Relaxed structures: HfTiSi2O8

A uniaxial stress strained HfTiSi2O8 along [010]. Positive strain is tensile. Indices refer to the conventional cell of the ordered crystal (C222). On the tetragonal axes of the simpler crystal in which Ti and Hf aren't told apart, [010] is of the type <001>. The atoms and the rest of the lattice relaxed, so that the only stress is the imposed one.

HfTiSi2O8 (C222), relaxed in r2SCAN:
{"group": "C222", "cell": {"a": 5.166, "b": 9.538, "c": 5.172}, "sites": [["Hf", "2a", 0, 0, 0], ["O", "4g", 0, 0.2218, 0], ["O", "4h", 0, 0.2808, 0.5], ["O", "8l", 0.2435, 0.4327, 0.7399], ["Si", "4k", 0.25, 0.25, 0.7437], ["Ti", "2c", 0, 0.5, 0.5]]}

HfTiSi2O8 (C222), relaxed in PBEsol:
{"group": "C222", "cell": {"a": 5.163, "b": 9.572, "c": 5.168}, "sites": [["Hf", "2a", 0, 0, 0], ["O", "4g", 0, 0.2209, 0], ["O", "4h", 0, 0.2823, 0.5], ["O", "8l", 0.2435, 0.4328, 0.74], ["Si", "4k", 0.25, 0.25, 0.7442], ["Ti", "2c", 0, 0.5, 0.5]]}

HfTiSi2O8 (C222), relaxed in r2SCAN+D3(BJ)-ATM:
{"group": "C222", "cell": {"a": 5.158, "b": 9.522, "c": 5.163}, "sites": [["Hf", "2a", 0, 0, 0], ["O", "4g", 0, 0.2221, 0], ["O", "4h", 0, 0.2806, 0.5], ["O", "8l", 0.2435, 0.4328, 0.7399], ["Si", "4k", 0.25, 0.25, 0.7437], ["Ti", "2c", 0, 0.5, 0.5]]}

HfTiSi2O8 (C222), -0.75% uniaxial strain along [010], relaxed in r2SCAN:
{"group": "C222", "cell": {"a": 5.178, "b": 9.467, "c": 5.184}, "sites": [["Hf", "2a", 0, 0, 0], ["O", "4g", 0, 0.2227, 0], ["O", "4h", 0, 0.2804, 0.5], ["O", "8l", 0.2437, 0.4334, 0.7398], ["Si", "4k", 0.25, 0.25, 0.7435], ["Ti", "2c", 0, 0.5, 0.5]]}

HfTiSi2O8 (C222), -0.75% uniaxial strain along [010], relaxed in PBEsol:
{"group": "C222", "cell": {"a": 5.175, "b": 9.5, "c": 5.181}, "sites": [["Hf", "2a", 0, 0, 0], ["O", "4g", 0, 0.2218, 0], ["O", "4h", 0, 0.2818, 0.5], ["O", "8l", 0.2437, 0.4335, 0.7399], ["Si", "4k", 0.25, 0.25, 0.7441], ["Ti", "2c", 0, 0.5, 0.5]]}

HfTiSi2O8 (C222), -0.75% uniaxial strain along [010], relaxed in r2SCAN+D3(BJ)-ATM:
{"group": "C222", "cell": {"a": 5.17, "b": 9.45, "c": 5.176}, "sites": [["Hf", "2a", 0, 0, 0], ["O", "4g", 0, 0.223, 0], ["O", "4h", 0, 0.2802, 0.5], ["O", "8l", 0.2437, 0.4335, 0.7398], ["Si", "4k", 0.25, 0.25, 0.7436], ["Ti", "2c", 0, 0.5, 0.5]]}

HfTiSi2O8 (C222), -1.5% uniaxial strain along [010], relaxed in r2SCAN:
{"group": "C222", "cell": {"a": 5.191, "b": 9.395, "c": 5.197}, "sites": [["Hf", "2a", 0, 0, 0], ["O", "4g", 0, 0.2237, 0], ["O", "4h", 0, 0.2799, 0.5], ["O", "8l", 0.2438, 0.4341, 0.7397], ["Si", "4k", 0.25, 0.25, 0.7434], ["Ti", "2c", 0, 0.5, 0.5]]}

HfTiSi2O8 (C222), -1.5% uniaxial strain along [010], relaxed in PBEsol:
{"group": "C222", "cell": {"a": 5.187, "b": 9.428, "c": 5.193}, "sites": [["Hf", "2a", 0, 0, 0], ["O", "4g", 0, 0.2228, 0], ["O", "4h", 0, 0.2812, 0.5], ["O", "8l", 0.2438, 0.4343, 0.7398], ["Si", "4k", 0.25, 0.25, 0.744], ["Ti", "2c", 0, 0.5, 0.5]]}

HfTiSi2O8 (C222), -1.5% uniaxial strain along [010], relaxed in r2SCAN+D3(BJ)-ATM:
{"group": "C222", "cell": {"a": 5.182, "b": 9.379, "c": 5.189}, "sites": [["Hf", "2a", 0, 0, 0], ["O", "4g", 0, 0.224, 0], ["O", "4h", 0, 0.2797, 0.5], ["O", "8l", 0.2438, 0.4342, 0.7397], ["Si", "4k", 0.25, 0.25, 0.7435], ["Ti", "2c", 0, 0.5, 0.5]]}

HfTiSi2O8 (C222), -2.25% uniaxial strain along [010], relaxed in r2SCAN:
{"group": "C222", "cell": {"a": 5.203, "b": 9.324, "c": 5.21}, "sites": [["Hf", "2a", 0, 0, 0], ["O", "4g", 0, 0.2247, 0], ["O", "4h", 0, 0.2793, 0.5], ["O", "8l", 0.244, 0.4349, 0.7397], ["Si", "4k", 0.25, 0.25, 0.7433], ["Ti", "2c", 0, 0.5, 0.5]]}

HfTiSi2O8 (C222), -2.25% uniaxial strain along [010], relaxed in PBEsol:
{"group": "C222", "cell": {"a": 5.199, "b": 9.357, "c": 5.206}, "sites": [["Hf", "2a", 0, 0, 0], ["O", "4g", 0, 0.2238, 0], ["O", "4h", 0, 0.2806, 0.5], ["O", "8l", 0.244, 0.4351, 0.7397], ["Si", "4k", 0.25, 0.25, 0.7438], ["Ti", "2c", 0, 0.5, 0.5]]}

HfTiSi2O8 (C222), -2.25% uniaxial strain along [010], relaxed in r2SCAN+D3(BJ)-ATM:
{"group": "C222", "cell": {"a": 5.194, "b": 9.308, "c": 5.202}, "sites": [["Hf", "2a", 0, 0, 0], ["O", "4g", 0, 0.2249, 0], ["O", "4h", 0, 0.2791, 0.5], ["O", "8l", 0.244, 0.435, 0.7396], ["Si", "4k", 0.25, 0.25, 0.7433], ["Ti", "2c", 0, 0.5, 0.5]]}

HfTiSi2O8 (C222), -2.25% uniaxial strain along [010], other dimensions held, relaxed in r2SCAN:
{"group": "C222", "cell": {"a": 5.166, "b": 9.324, "c": 5.172}, "sites": [["Hf", "2a", 0, 0, 0], ["O", "4g", 0, 0.2249, 0], ["O", "4h", 0, 0.2789, 0.5], ["O", "8l", 0.2438, 0.4347, 0.7397], ["Si", "4k", 0.25, 0.25, 0.7435], ["Ti", "2c", 0, 0.5, 0.5]]}

HfTiSi2O8 (C222), -2.25% uniaxial strain along [010], other dimensions held, relaxed in PBEsol:
{"group": "C222", "cell": {"a": 5.163, "b": 9.357, "c": 5.168}, "sites": [["Hf", "2a", 0, 0, 0], ["O", "4g", 0, 0.224, 0], ["O", "4h", 0, 0.2802, 0.5], ["O", "8l", 0.2438, 0.4348, 0.7397], ["Si", "4k", 0.25, 0.25, 0.7441], ["Ti", "2c", 0, 0.5, 0.5]]}

HfTiSi2O8 (C222), -2.25% uniaxial strain along [010], other dimensions held, relaxed in r2SCAN+D3(BJ)-ATM:
{"group": "C222", "cell": {"a": 5.158, "b": 9.308, "c": 5.163}, "sites": [["Hf", "2a", 0, 0, 0], ["O", "4g", 0, 0.2251, 0], ["O", "4h", 0, 0.2787, 0.5], ["O", "8l", 0.2438, 0.4348, 0.7397], ["Si", "4k", 0.25, 0.25, 0.7436], ["Ti", "2c", 0, 0.5, 0.5]]}
